Relaxed structures: HfN

In HfN, every Hf atom was replaced by Ti, Nb or Mo. Each began in the structure of HfN, and the atoms and the lattice relaxed within its symmetry.

TiN (P63/mmc), relaxed in PBEsol (VASP):
{"group": "P6_3/mmc", "cell": {"a": 2.912, "c": 5.066}, "sites": [["N", "2a", 0, 0, 0], ["Ti", "2c", "1/3", "2/3", 0.25]]}

TiN (P63/mmc), relaxed in r2SCAN (VASP):
{"group": "P6_3/mmc", "cell": {"a": 2.932, "c": 5.116}, "sites": [["N", "2a", 0, 0, 0], ["Ti", "2c", "1/3", "2/3", 0.25]]}

MoN (P63/mmc), relaxed in r2SCAN (VASP):
{"group": "P6_3/mmc", "cell": {"a": 2.905, "c": 5.523}, "sites": [["Mo", "2c", "1/3", "2/3", 0.25], ["N", "2a", 0, 0, 0]]}

MoN (P63/mmc), relaxed in PBE (CP2K):
{"group": "P6_3/mmc", "cell": {"a": 2.925, "c": 5.543}, "sites": [["Mo", "2c", "1/3", "2/3", 0.25], ["N", "2a", 0, 0, 0]]}

NbN (P63/mmc), held on the lattice of HfN, relaxed in PBEsol (VASP):
{"group": "P6_3/mmc", "cell": {"a": 3.119, "c": 5.382}, "sites": [["N", "2a", 0, 0, 0], ["Nb", "2c", "1/3", "2/3", 0.25]]}

NbN (P63/mmc), held on the lattice of HfN, relaxed in PBE (CP2K):
{"group": "P6_3/mmc", "cell": {"a": 3.144, "c": 5.428}, "sites": [["N", "2a", 0, 0, 0], ["Nb", "2c", "1/3", "2/3", 0.25]]}
